Relaxed structures: BiNbTe4

Films of BiNbTe4 with (100) faces were cut to different thicknesses. Each has the bulk's composition, and bare surfaces. Indices refer to the conventional cell of the ordered crystal (Pmn21). The in-plane lattice was held at the bulk's, and all atoms relaxed.

The (100) surface of BiNbTe4 (Pmn21), 3.8 Å film, relaxed in PBEsol (GPAW):
12
Lattice="7.5289 0 0 0 12.7514 0 0 0 14.9037" pbc="T T F"
Te 3.012 1.376 5.984
Te 4.522 4.804 6.034
Te 1.325 7.802 6.097
Te 6.21 11.133 6.051
Bi 0.847 12.659 7.429
Nb 4.602 12.653 7.429
Nb 2.927 6.277 7.475
Bi 6.682 6.283 7.475
Te 6.203 1.426 8.807
Te 1.319 4.758 8.853
Te 4.516 7.752 8.919
Te 3.007 11.18 8.87

The (100) surface of BiNbTe4 (Pmn21), 5.7 Å film, relaxed in PBEsol (GPAW):
18
Lattice="7.5289 0 0 0 12.7514 0 0 0 16.8073" pbc="T T F"
Te 6.784 11.461 5.998
Te 2.611 1.164 6.06
Te 3.976 4.613 6.296
Bi 6.564 6.101 6.785
Te 1.642 7.935 7.047
Nb 4.695 12.68 7.013
Bi 0.641 0.021 8.404
Te 5.861 1.956 8.404
Te 0.953 4.397 8.404
Nb 3.374 6.083 8.404
Te 5.14 8.284 8.404
Te 3.374 10.757 8.404
Te 1.642 7.935 9.76
Nb 4.695 12.68 9.794
Bi 6.564 6.101 10.023
Te 3.976 4.613 10.511
Te 2.611 1.164 10.747
Te 6.784 11.461 10.81

The (100) surface of BiNbTe4 (Pmn21), 7.6 Å film, relaxed in PBEsol (GPAW):
24
Lattice="7.5289 0 0 0 12.7514 0 0 0 18.711" pbc="T T F"
Te 2.706 1.094 5.515
Te 6.394 11.368 5.552
Te 4.223 4.675 6.556
Te 1.779 8.056 6.699
Nb 4.535 12.598 6.869
Bi 6.804 6.375 7.009
Bi 0.782 12.644 7.611
Nb 2.979 6.239 8.235
Te 5.752 1.662 8.296
Te 3.272 10.859 8.382
Te 0.759 4.615 8.769
Te 5.157 7.921 8.831
Te 2.372 1.545 9.88
Te 6.77 10.991 9.942
Te 4.257 4.484 10.329
Te 1.777 8.037 10.415
Nb 4.55 12.614 10.476
Bi 6.747 6.268 11.1
Bi 0.724 -0.001 11.702
Nb 2.994 6.222 11.842
Te 5.749 1.68 12.012
Te 3.306 11.05 12.155
Te 1.135 4.992 13.159
Te 4.823 7.469 13.196
